Relaxed structures: Sc4Ga3Ge

One point defect at a time was put into Sc4Ga3Ge: Sc vacancy (next to 5 Ga and 2 Ge); Sc vacancy (next to 6 Ga and 1 Ge). The perfect cell has 32 atoms. Its lattice was held, and the atoms relaxed.

Sc4Ga3Ge (Pmm2), relaxed in PBEsol:
{"group": "Pmm2", "cell": {"a": 3.794, "b": 4.008, "c": 10.088}, "sites": [["Ga", "1a", 0, 0, 0.7207], ["Ga", "1b", 0, 0.5, 0.2211], ["Ga", "1c", 0.5, 0, 0.5556], ["Ge", "1d", 0.5, 0.5, 0.0537], ["Sc", "1a", 0, 0, 0.999], ["Sc", "1b", 0, 0.5, 0.4989], ["Sc", "1c", 0.5, 0, 0.2752], ["Sc", "1d", 0.5, 0.5, 0.777]]}

Sc4Ga3Ge (Pmm2), relaxed in r2SCAN+rVV10:
{"group": "Pmm2", "cell": {"a": 3.809, "b": 4.047, "c": 10.115}, "sites": [["Ga", "1a", 0, 0, 0.7202], ["Ga", "1b", 0, 0.5, 0.2208], ["Ga", "1c", 0.5, 0, 0.5564], ["Ge", "1d", 0.5, 0.5, 0.0538], ["Sc", "1a", 0, 0, 0.9994], ["Sc", "1b", 0, 0.5, 0.4998], ["Sc", "1c", 0.5, 0, 0.2748], ["Sc", "1d", 0.5, 0.5, 0.7759]]}

A neutral Sc vacancy (next to 5 Ga and 2 Ge) in Sc4Ga3Ge (Pmm2), 32-atom cell, relaxed in r2SCAN:
{"group": "Fmm2", "cell": {"a": 8.124, "b": 15.282, "c": 20.281}, "sites": [["Ga", "4a", 0, 0, 0.3493], ["Ga", "4a", 0, 0, 0.8435], ["Ga", "8c", 0, 0.125, 0.2653], ["Ga", "8c", 0, 0.1264, 0.7641], ["Ga", "8c", 0, 0.2489, 0.3466], ["Ga", "16e", 0.2365, 0.1227, 0.015], ["Ge", "8b", 0.25, 0.25, 0.0976], ["Ge", "8d", 0.2486, 0, 0.5991], ["Sc", "4a", 0, 0, 0.4894], ["Sc", "8b", 0.25, 0.25, 0.2365], ["Sc", "8c", 0, 0.1235, 0.1249], ["Sc", "8c", 0, 0.1244, 0.6254], ["Sc", "8c", 0, 0.2414, 0.4877], ["Sc", "8d", 0.2473, 0, 0.2377], ["Sc", "16e", 0.2468, 0.1252, 0.8746]]}

A neutral Sc vacancy (next to 5 Ga and 2 Ge) in Sc4Ga3Ge (Pmm2), 32-atom cell, relaxed in PBEsol:
{"group": "Fmm2", "cell": {"a": 8.015, "b": 15.177, "c": 20.177}, "sites": [["Ga", "4a", 0, 0, 0.3494], ["Ga", "4a", 0, 0, 0.8457], ["Ga", "8c", 0, 0.1252, 0.2651], ["Ga", "8c", 0, 0.126, 0.7643], ["Ga", "8c", 0, 0.2491, 0.347], ["Ga", "16e", 0.2309, 0.121, 0.0141], ["Ge", "8b", 0.25, 0.25, 0.097], ["Ge", "8d", 0.2491, 0, 0.5997], ["Sc", "4a", 0, 0, 0.4891], ["Sc", "8b", 0.25, 0.25, 0.2357], ["Sc", "8c", 0, 0.1243, 0.6259], ["Sc", "8c", 0, 0.1249, 0.1261], ["Sc", "8c", 0, 0.2393, 0.4873], ["Sc", "8d", 0.2477, 0, 0.2372], ["Sc", "16e", 0.2478, 0.1255, 0.8748]]}

A neutral Sc vacancy (next to 5 Ga and 2 Ge) in Sc4Ga3Ge (Pmm2), 32-atom cell, relaxed in r2SCAN+rVV10:
{"group": "Fmm2", "cell": {"a": 8.094, "b": 15.236, "c": 20.23}, "sites": [["Ga", "4a", 0, 0, 0.156], ["Ga", "4a", 0, 0, 0.6507], ["Ga", "8c", 0, 0.1251, 0.7347], ["Ga", "8c", 0, 0.1263, 0.2358], ["Ga", "8c", 0, 0.2489, 0.6534], ["Ga", "16e", 0.2353, 0.1223, 0.9851], ["Ge", "8b", 0.25, 0.25, 0.4025], ["Ge", "8d", 0.2488, 0, 0.4009], ["Sc", "4a", 0, 0, 0.5108], ["Sc", "8b", 0.25, 0.25, 0.2637], ["Sc", "8c", 0, 0.1237, 0.8748], ["Sc", "8c", 0, 0.1244, 0.3744], ["Sc", "8c", 0, 0.241, 0.5125], ["Sc", "8d", 0.2474, 0, 0.7624], ["Sc", "16e", 0.2469, 0.1252, 0.1253]]}

A neutral Sc vacancy (next to 6 Ga and 1 Ge) in Sc4Ga3Ge (Pmm2), 32-atom cell, relaxed in r2SCAN:
{"group": "Fmm2", "cell": {"a": 8.124, "b": 15.282, "c": 20.281}, "sites": [["Ga", "8b", 0.25, 0.25, 0.0965], ["Ga", "8c", 0, 0.1252, 0.2647], ["Ga", "8c", 0, 0.1252, 0.7645], ["Ga", "8d", 0.2436, 0, 0.5981], ["Ga", "16e", 0.2395, 0.1222, 0.0149], ["Ge", "4a", 0, 0, 0.3495], ["Ge", "4a", 0, 0, 0.8461], ["Ge", "8c", 0, 0.2494, 0.3479], ["Sc", "4a", 0, 0, 0.4884], ["Sc", "8b", 0.25, 0.25, 0.2376], ["Sc", "8c", 0, 0.125, 0.1243], ["Sc", "8c", 0, 0.1263, 0.6251], ["Sc", "8c", 0, 0.2425, 0.487], ["Sc", "8d", 0.2472, 0, 0.2377], ["Sc", "16e", 0.2477, 0.1243, 0.8752]]}

A neutral Sc vacancy (next to 6 Ga and 1 Ge) in Sc4Ga3Ge (Pmm2), 32-atom cell, relaxed in PBEsol:
{"group": "Fmm2", "cell": {"a": 8.015, "b": 15.177, "c": 20.177}, "sites": [["Ga", "8b", 0.25, 0.25, 0.096], ["Ga", "8c", 0, 0.1249, 0.7646], ["Ga", "8c", 0, 0.1252, 0.2646], ["Ga", "8d", 0.2437, 0, 0.5993], ["Ga", "16e", 0.2335, 0.1206, 0.0138], ["Ge", "4a", 0, 0, 0.3494], ["Ge", "4a", 0, 0, 0.8479], ["Ge", "8c", 0, 0.2494, 0.348], ["Sc", "4a", 0, 0, 0.4878], ["Sc", "8b", 0.25, 0.25, 0.2369], ["Sc", "8c", 0, 0.1263, 0.6259], ["Sc", "8c", 0, 0.1264, 0.1256], ["Sc", "8c", 0, 0.2404, 0.4863], ["Sc", "8d", 0.2476, 0, 0.2378], ["Sc", "16e", 0.2481, 0.1246, 0.8752]]}

A neutral Sc vacancy (next to 6 Ga and 1 Ge) in Sc4Ga3Ge (Pmm2), 32-atom cell, relaxed in r2SCAN+rVV10:
{"group": "Fmm2", "cell": {"a": 8.094, "b": 15.236, "c": 20.23}, "sites": [["Ga", "8b", 0.25, 0.25, 0.4037], ["Ga", "8c", 0, 0.1251, 0.7354], ["Ga", "8c", 0, 0.1252, 0.2353], ["Ga", "8d", 0.2438, 0, 0.9017], ["Ga", "16e", 0.2383, 0.1218, 0.4853], ["Ge", "4a", 0, 0, 0.1506], ["Ge", "4a", 0, 0, 0.6535], ["Ge", "8c", 0, 0.2494, 0.1521], ["Sc", "4a", 0, 0, 0.0117], ["Sc", "8b", 0.25, 0.25, 0.2626], ["Sc", "8c", 0, 0.1252, 0.3754], ["Sc", "8c", 0, 0.1262, 0.8747], ["Sc", "8c", 0, 0.2421, 0.0132], ["Sc", "8d", 0.2473, 0, 0.2624], ["Sc", "16e", 0.2477, 0.1243, 0.6247]]}
